WRh5 (Amm2)

The starting structure is a calculated one from the Alexandria database (agm003198646).

Method
Our DFT code relaxed the cell in r2SCAN, with our DFT code's soft PAW datasets, plane waves to 500 eV, Gaussian smearing of 0.1 eV. That geometry also served for the hybrid HSE06 (our DFT code). A copy was also relaxed with PBEsol (our DFT code) and the machine-learned potential PET-MAD-S 1.6.

Computing times, on virtual CPUs of a shared AMD EPYC server
Method | k-points | One run
r2SCAN (our DFT code) | 14×9×14 | 2.4 min on 2 CPUs
r2SCAN (VASP) | 14×9×14 | not given
PBEsol (our DFT code) | 14×9×14 | 2.2 min on 1 CPU
mBEEF (VASP) | 14×9×14 | not given
r2SCAN+SOC (our DFT code) | 14×9×14 | 3 min on 4 CPUs
HSE06 (our DFT code) | 13×9×13 | 97 s on 16 CPUs
PET-MAD-S 1.6 | n/a | under 1 s on 1 CPU
One run is the wall time to compute the 6-atom cell from scratch, at fixed geometry with those k-points, plus any analysis of its bands, orbitals and charges, which differs between methods.

HSE06 tends to make a metal's bands too wide and its moments too large, so a GGA is often nearer to measurement. The density of states is a broadened average over interpolated bands, and can be 20% or more from the value at the Fermi level itself.

Structure
Orthorhombic, Amm2 (No. 38), with a = 4.351 Å, b = 2.735 Å, c = 14.129 Å
Rh 2a (0, 0, 0.6676), 2a (0, 0, 0.3382), 2b (1/2, 0, 0.8904), 2b (1/2, 0, 0.5578), 2b (1/2, 0, 0.2248)
W 2a (0, 0, 0.0001)

Properties
Property | Method and value
Formation energy (eV/atom) | r2SCAN gives −0.140, PBEsol gives −0.151, PET-MAD-S 1.6 gives −0.115
Volume per atom (Å³) | r2SCAN gives 14.01, PBEsol gives 13.81, PET-MAD-S 1.6 gives 14.05
Bulk modulus (GPa) | PBEsol gives 304, PET-MAD-S 1.6 gives 257
Density of states at E_F (states/eV per atom) | r2SCAN gives 0.97, HSE06 gives 0.74, PBEsol gives 0.99
Shear modulus (GPa) | PBEsol gives 135, PET-MAD-S 1.6 gives 113
Debye temperature from elasticity (K) | PBEsol gives 431, PET-MAD-S 1.6 gives 396
Highest phonon at Γ (cm⁻¹) | PBEsol gives 249, PET-MAD-S 1.6 gives 241

It has no band gap in r2SCAN, and the states at the Fermi level are mainly Rh d. It has none in HSE06 either.

Stability
At 0 K, PBEsol finds no imaginary vibration at the zone centre.